Computed properties of Al4SnO8 (C2/m)

The starting structure is that of Ga4GeO8 (C2/m), with Ge replaced by Sn and Ga replaced by Al.

Method
PBEsol: plane-wave DFT, gave the structure
HSE06+D3(BJ)-ATM: hybrid DFT, at the PBEsol geometry
SevenNet-0: machine-learned potential, relaxed for itself
r2SCAN: meta-GGA DFT, at the PBEsol geometry

Computing times, on virtual CPUs of a shared Intel Xeon (Granite Rapids) server
Method | k-points | One run
PBEsol | 8×8×8 | 3.2 min on 1 CPU
r2SCAN | 8×8×8 | 5.6 min on 1 CPU
HSE06+D3(BJ)-ATM | 5×5×5 | 5.4 min on 4 CPUs
SevenNet-0 | n/a | under 1 s on 1 CPU
One run is the wall time to compute the 13-atom cell from scratch, at fixed geometry with those k-points, plus any analysis of its bands, orbitals and charges, which differs between methods.

In PBEsol, the valence edge lies off the points of symmetry and was only roughly located, which at times puts the hole mass 10% or more off.

Properties
Property | Method and value
Band gap (eV) | PBEsol gives 3.52, HSE06+D3(BJ)-ATM gives 5.38, r2SCAN gives 4.30
Formation energy (eV/atom) | PBEsol gives −2.739, SevenNet-0 gives −2.712
Volume per atom (Å³) | PBEsol gives 10.62, SevenNet-0 gives 10.88
Bulk modulus (GPa) | PBEsol gives 168, SevenNet-0 gives 152
Harmonic-mean electron mass (m_e) | PBEsol gives 0.403, r2SCAN gives 0.427
Harmonic-mean hole mass (m_e) | PBEsol gives 4.36, r2SCAN gives 4.24

In PBEsol the gap is indirect; the valence edge is mainly O p.

Stability
At 0 K, PBEsol finds no imaginary vibration at the zone centre.

Structure
The crystal is monoclinic (C2/m). Its primitive cell in POSCAR format:
Al4SnO8
1.0
-3.0081 0 0
1.504 5.8352 0.0001
1.504 0.7301 -7.8674
O Al Sn
8 4 1
Direct
0.899 0.4765 0.3215
0.101 0.5235 0.6785
0.4331 0.7784 0.0878
0.5669 0.2216 0.9122
0.6445 0.8306 0.4583
0.824 0.8816 0.7663
0.176 0.1184 0.2337
0.3555 0.1694 0.5417
0.4642 0.6332 0.2952
0.5358 0.3668 0.7048
0.763 0.1554 0.3706
0.237 0.8446 0.6294
0 0 0

Sn has 6 O at 2.03 to 2.06 Å.